Relaxed structures: CoPtPdSi3

In CoPtPdSi3 at 20 GPa, every Co atom was replaced by Ni, Mo or Ir. Each began in the structure of CoPtPdSi3, and the atoms and the lattice relaxed at 20 GPa within its symmetry.

NiPtPdSi3 (P4mm), at 20 GPa, relaxed in r2SCAN (VASP):
{"group": "P4mm", "cell": {"a": 2.856, "c": 8.847}, "sites": [["Ni", "1a", 0, 0, 0.0022], ["Pd", "1a", 0, 0, 0.3153], ["Pt", "1a", 0, 0, 0.6829], ["Si", "1b", 0.5, 0.5, 0.1431], ["Si", "1b", 0.5, 0.5, 0.4993], ["Si", "1b", 0.5, 0.5, 0.8571]]}

NiPtPdSi3 (P4mm), at 20 GPa, relaxed in PBEsol (VASP):
{"group": "P4mm", "cell": {"a": 2.859, "c": 8.78}, "sites": [["Ni", "1a", 0, 0, 0.0023], ["Pd", "1a", 0, 0, 0.3165], ["Pt", "1a", 0, 0, 0.6817], ["Si", "1b", 0.5, 0.5, 0.145], ["Si", "1b", 0.5, 0.5, 0.4987], ["Si", "1b", 0.5, 0.5, 0.8559]]}

MoPtPdSi3 (P4mm), at 20 GPa, relaxed in r2SCAN (VASP):
{"group": "P4mm", "cell": {"a": 3.031, "c": 8.421}, "sites": [["Mo", "1a", 0, 0, 0], ["Pd", "1a", 0, 0, 0.3371], ["Pt", "1a", 0, 0, 0.6603], ["Si", "1b", 0.5, 0.5, 0.1569], ["Si", "1b", 0.5, 0.5, 0.5004], ["Si", "1b", 0.5, 0.5, 0.8455]]}

MoPtPdSi3 (P4mm), at 20 GPa, relaxed in PBEsol (VASP):
{"group": "P4mm", "cell": {"a": 3.017, "c": 8.418}, "sites": [["Mo", "1a", 0, 0, 0.0002], ["Pd", "1a", 0, 0, 0.3367], ["Pt", "1a", 0, 0, 0.6612], ["Si", "1b", 0.5, 0.5, 0.1582], ["Si", "1b", 0.5, 0.5, 0.4992], ["Si", "1b", 0.5, 0.5, 0.8446]]}

IrPtPdSi3 (P4mm), at 20 GPa, relaxed in r2SCAN (VASP):
{"group": "P4mm", "cell": {"a": 2.789, "c": 9.851}, "sites": [["Ir", "1a", 0, 0, 0.0025], ["Pd", "1a", 0, 0, 0.3287], ["Pt", "1a", 0, 0, 0.6688], ["Si", "1b", 0.5, 0.5, 0.1634], ["Si", "1b", 0.5, 0.5, 0.4984], ["Si", "1b", 0.5, 0.5, 0.8382]]}

IrPtPdSi3 (P4mm), at 20 GPa, relaxed in PBEsol (VASP):
{"group": "P4mm", "cell": {"a": 2.808, "c": 9.653}, "sites": [["Ir", "1a", 0, 0, 0.003], ["Pd", "1a", 0, 0, 0.3297], ["Pt", "1a", 0, 0, 0.6674], ["Si", "1b", 0.5, 0.5, 0.1643], ["Si", "1b", 0.5, 0.5, 0.4978], ["Si", "1b", 0.5, 0.5, 0.8377]]}
